Relaxed structures: Ca4SeTe3

In Ca4SeTe3, every Ca atom was replaced by Mg, Zn, Sr or Cd. Each began in the structure of Ca4SeTe3, and the atoms and the lattice relaxed within its symmetry.

Ca4SeTe3 (Cmmm), relaxed in GAM (VASP):
{"group": "Cmmm", "cell": {"a": 9.044, "b": 12.779, "c": 4.516}, "sites": [["Ca", "4g", 0.2396, 0, 0], ["Ca", "4j", 0, 0.2442, 0.5], ["Se", "2d", 0, 0, 0.5], ["Te", "2c", 0, 0.5, 0.5], ["Te", "4e", 0.25, 0.25, 0]]}

Mg4SeTe3 (Cmmm), relaxed in GAM (VASP):
{"group": "Cmmm", "cell": {"a": 8.407, "b": 11.864, "c": 4.202}, "sites": [["Mg", "4g", 0.2392, 0, 0], ["Mg", "4j", 0, 0.2432, 0.5], ["Se", "2d", 0, 0, 0.5], ["Te", "2c", 0, 0.5, 0.5], ["Te", "4e", 0.25, 0.25, 0]]}

Mg4SeTe3 (Cmmm), relaxed in WC (SIESTA):
{"group": "Cmmm", "cell": {"a": 8.268, "b": 11.682, "c": 4.133}, "sites": [["Mg", "4g", 0.2395, 0, 0], ["Mg", "4j", 0, 0.2436, 0.5], ["Se", "2d", 0, 0, 0.5], ["Te", "2c", 0, 0.5, 0.5], ["Te", "4e", 0.25, 0.25, 0]]}

Zn4SeTe3 (Cmmm), unstable to distortion according to a learned potential, relaxed in PBEsol (our DFT code):
{"group": "Cmmm", "cell": {"a": 7.956, "b": 11.132, "c": 3.898}, "sites": [["Se", "2d", 0, 0, 0.5], ["Te", "2c", 0, 0.5, 0.5], ["Te", "4e", 0.25, 0.25, 0], ["Zn", "4g", 0.235, 0, 0], ["Zn", "4j", 0, 0.2433, 0.5]]}

Zn4SeTe3 (Cmmm), unstable to distortion according to a learned potential, relaxed in GAM (VASP):
{"group": "Cmmm", "cell": {"a": 8.416, "b": 11.718, "c": 4.112}, "sites": [["Se", "2d", 0, 0, 0.5], ["Te", "2c", 0, 0.5, 0.5], ["Te", "4e", 0.25, 0.25, 0], ["Zn", "4g", 0.2337, 0, 0], ["Zn", "4j", 0, 0.244, 0.5]]}

Zn4SeTe3 (Cmmm), unstable to distortion according to a learned potential, relaxed in WC (SIESTA):
{"group": "Cmmm", "cell": {"a": 7.995, "b": 11.199, "c": 3.926}, "sites": [["Se", "2d", 0, 0, 0.5], ["Te", "2c", 0, 0.5, 0.5], ["Te", "4e", 0.25, 0.25, 0], ["Zn", "4g", 0.2356, 0, 0], ["Zn", "4j", 0, 0.243, 0.5]]}

Sr4SeTe3 (Cmmm), relaxed in GAM (VASP):
{"group": "Cmmm", "cell": {"a": 9.515, "b": 13.448, "c": 4.752}, "sites": [["Se", "2d", 0, 0, 0.5], ["Sr", "4g", 0.2404, 0, 0], ["Sr", "4j", 0, 0.2447, 0.5], ["Te", "2c", 0, 0.5, 0.5], ["Te", "4e", 0.25, 0.25, 0]]}

Cd4SeTe3 (Cmmm), unstable to distortion according to a learned potential, relaxed in r2SCAN (our DFT code):
{"group": "Cmmm", "cell": {"a": 8.497, "b": 11.991, "c": 4.217}, "sites": [["Cd", "4g", 0.2389, 0, 0], ["Cd", "4j", 0, 0.2446, 0.5], ["Se", "2d", 0, 0, 0.5], ["Te", "2c", 0, 0.5, 0.5], ["Te", "4e", 0.25, 0.25, 0]]}

Cd4SeTe3 (Cmmm), unstable to distortion according to a learned potential, relaxed in PBEsol (our DFT code):
{"group": "Cmmm", "cell": {"a": 8.395, "b": 11.847, "c": 4.154}, "sites": [["Cd", "4g", 0.2383, 0, 0], ["Cd", "4j", 0, 0.2443, 0.5], ["Se", "2d", 0, 0, 0.5], ["Te", "2c", 0, 0.5, 0.5], ["Te", "4e", 0.25, 0.25, 0]]}

Cd4SeTe3 (Cmmm), unstable to distortion according to a learned potential, relaxed in GAM (VASP):
{"group": "Cmmm", "cell": {"a": 8.852, "b": 12.478, "c": 4.379}, "sites": [["Cd", "4g", 0.2386, 0, 0], ["Cd", "4j", 0, 0.2442, 0.5], ["Se", "2d", 0, 0, 0.5], ["Te", "2c", 0, 0.5, 0.5], ["Te", "4e", 0.25, 0.25, 0]]}

Cd4SeTe3 (Cmmm), unstable to distortion according to a learned potential, relaxed in WC (SIESTA):
{"group": "Cmmm", "cell": {"a": 8.426, "b": 11.878, "c": 4.178}, "sites": [["Cd", "4g", 0.2382, 0, 0], ["Cd", "4j", 0, 0.2441, 0.5], ["Se", "2d", 0, 0, 0.5], ["Te", "2c", 0, 0.5, 0.5], ["Te", "4e", 0.25, 0.25, 0]]}

Cd4SeTe3 (Cmmm), held on the lattice of Ca4SeTe3, relaxed in r2SCAN (our DFT code):
{"group": "Cmmm", "cell": {"a": 8.877, "b": 12.544, "c": 4.433}, "sites": [["Cd", "4g", 0.2393, 0, 0], ["Cd", "4j", 0, 0.2445, 0.5], ["Se", "2d", 0, 0, 0.5], ["Te", "2c", 0, 0.5, 0.5], ["Te", "4e", 0.25, 0.25, 0]]}

Cd4SeTe3 (Cmmm), held on the lattice of Ca4SeTe3, relaxed in PBEsol (our DFT code):
{"group": "Cmmm", "cell": {"a": 8.761, "b": 12.38, "c": 4.375}, "sites": [["Cd", "4g", 0.2385, 0, 0], ["Cd", "4j", 0, 0.244, 0.5], ["Se", "2d", 0, 0, 0.5], ["Te", "2c", 0, 0.5, 0.5], ["Te", "4e", 0.25, 0.25, 0]]}

Cd4SeTe3 (Cmmm), held on the lattice of Ca4SeTe3, relaxed in GAM (VASP):
{"group": "Cmmm", "cell": {"a": 9.044, "b": 12.778, "c": 4.516}, "sites": [["Cd", "4g", 0.2387, 0, 0], ["Cd", "4j", 0, 0.244, 0.5], ["Se", "2d", 0, 0, 0.5], ["Te", "2c", 0, 0.5, 0.5], ["Te", "4e", 0.25, 0.25, 0]]}

Cd4SeTe3 (Cmmm), held on the lattice of Ca4SeTe3, relaxed in WC (SIESTA):
{"group": "Cmmm", "cell": {"a": 8.784, "b": 12.413, "c": 4.387}, "sites": [["Cd", "4g", 0.2386, 0, 0], ["Cd", "4j", 0, 0.2443, 0.5], ["Se", "2d", 0, 0, 0.5], ["Te", "2c", 0, 0.5, 0.5], ["Te", "4e", 0.25, 0.25, 0]]}
